Relaxed structures: Ag6InSn

In Ag6InSn, every Ag atom was replaced by Ni, Cu or Au. Each began in the structure of Ag6InSn, and the atoms and the lattice relaxed within its symmetry.

Ag6InSn (P4/mmm), relaxed in BLYP (VASP):
{"group": "P4/mmm", "cell": {"a": 4.411, "c": 8.669}, "sites": [["Ag", "1c", 0.5, 0.5, 0], ["Ag", "1d", 0.5, 0.5, 0.5], ["Ag", "4i", 0, 0.5, 0.2478], ["In", "1a", 0, 0, 0], ["Sn", "1b", 0, 0, 0.5]]}

Ag6InSn (P4/mmm), relaxed in LAK (VASP):
{"group": "P4/mmm", "cell": {"a": 4.373, "c": 8.663}, "sites": [["Ag", "1c", 0.5, 0.5, 0], ["Ag", "1d", 0.5, 0.5, 0.5], ["Ag", "4i", 0, 0.5, 0.2489], ["In", "1a", 0, 0, 0], ["Sn", "1b", 0, 0, 0.5]]}

Ag6InSn (P4/mmm), relaxed in revPBE (SIESTA):
{"group": "P4/mmm", "cell": {"a": 4.367, "c": 8.398}, "sites": [["Ag", "1c", 0.5, 0.5, 0], ["Ag", "1d", 0.5, 0.5, 0.5], ["Ag", "4i", 0, 0.5, 0.2479], ["In", "1a", 0, 0, 0], ["Sn", "1b", 0, 0, 0.5]]}

Ni6InSn (P4/mmm), spin-polarized, relaxed in BLYP (VASP):
{"group": "P4/mmm", "cell": {"a": 3.812, "c": 7.619}, "sites": [["In", "1a", 0, 0, 0], ["Ni", "1c", 0.5, 0.5, 0], ["Ni", "1d", 0.5, 0.5, 0.5], ["Ni", "4i", 0, 0.5, 0.2522], ["Sn", "1b", 0, 0, 0.5]]}

Ni6InSn (P4/mmm), spin-polarized, relaxed in revPBE (SIESTA):
{"group": "P4/mmm", "cell": {"a": 3.782, "c": 7.55}, "sites": [["In", "1a", 0, 0, 0], ["Ni", "1c", 0.5, 0.5, 0], ["Ni", "1d", 0.5, 0.5, 0.5], ["Ni", "4i", 0, 0.5, 0.252], ["Sn", "1b", 0, 0, 0.5]]}

Cu6InSn (P4/mmm), relaxed in BLYP (VASP):
{"group": "P4/mmm", "cell": {"a": 4.006, "c": 7.79}, "sites": [["Cu", "1c", 0.5, 0.5, 0], ["Cu", "1d", 0.5, 0.5, 0.5], ["Cu", "4i", 0, 0.5, 0.2497], ["In", "1a", 0, 0, 0], ["Sn", "1b", 0, 0, 0.5]]}

Cu6InSn (P4/mmm), relaxed in revPBE (SIESTA):
{"group": "P4/mmm", "cell": {"a": 3.955, "c": 7.723}, "sites": [["Cu", "1c", 0.5, 0.5, 0], ["Cu", "1d", 0.5, 0.5, 0.5], ["Cu", "4i", 0, 0.5, 0.2503], ["In", "1a", 0, 0, 0], ["Sn", "1b", 0, 0, 0.5]]}

Au6InSn (P4/mmm), unstable to distortion according to a learned potential, relaxed in BLYP (VASP):
{"group": "P4/mmm", "cell": {"a": 4.352, "c": 8.963}, "sites": [["Au", "1c", 0.5, 0.5, 0], ["Au", "1d", 0.5, 0.5, 0.5], ["Au", "4i", 0, 0.5, 0.2449], ["In", "1a", 0, 0, 0], ["Sn", "1b", 0, 0, 0.5]]}

Au6InSn (P4/mmm), unstable to distortion according to a learned potential, relaxed in LAK (VASP):
{"group": "P4/mmm", "cell": {"a": 4.328, "c": 8.777}, "sites": [["Au", "1c", 0.5, 0.5, 0], ["Au", "1d", 0.5, 0.5, 0.5], ["Au", "4i", 0, 0.5, 0.2447], ["In", "1a", 0, 0, 0], ["Sn", "1b", 0, 0, 0.5]]}

Au6InSn (P4/mmm), unstable to distortion according to a learned potential, relaxed in revPBE (SIESTA):
{"group": "P4/mmm", "cell": {"a": 4.292, "c": 8.606}, "sites": [["Au", "1c", 0.5, 0.5, 0], ["Au", "1d", 0.5, 0.5, 0.5], ["Au", "4i", 0, 0.5, 0.2468], ["In", "1a", 0, 0, 0], ["Sn", "1b", 0, 0, 0.5]]}

Cu6InSn (P4/mmm), held on the lattice of Ag6InSn, relaxed in BLYP (VASP):
{"group": "P4/mmm", "cell": {"a": 4.412, "c": 8.668}, "sites": [["Cu", "1c", 0.5, 0.5, 0], ["Cu", "1d", 0.5, 0.5, 0.5], ["Cu", "4i", 0, 0.5, 0.2537], ["In", "1a", 0, 0, 0], ["Sn", "1b", 0, 0, 0.5]]}

Cu6InSn (P4/mmm), held on the lattice of Ag6InSn, relaxed in revPBE (SIESTA):
{"group": "P4/mmm", "cell": {"a": 4.354, "c": 8.444}, "sites": [["Cu", "1c", 0.5, 0.5, 0], ["Cu", "1d", 0.5, 0.5, 0.5], ["Cu", "4i", 0, 0.5, 0.2525], ["In", "1a", 0, 0, 0], ["Sn", "1b", 0, 0, 0.5]]}
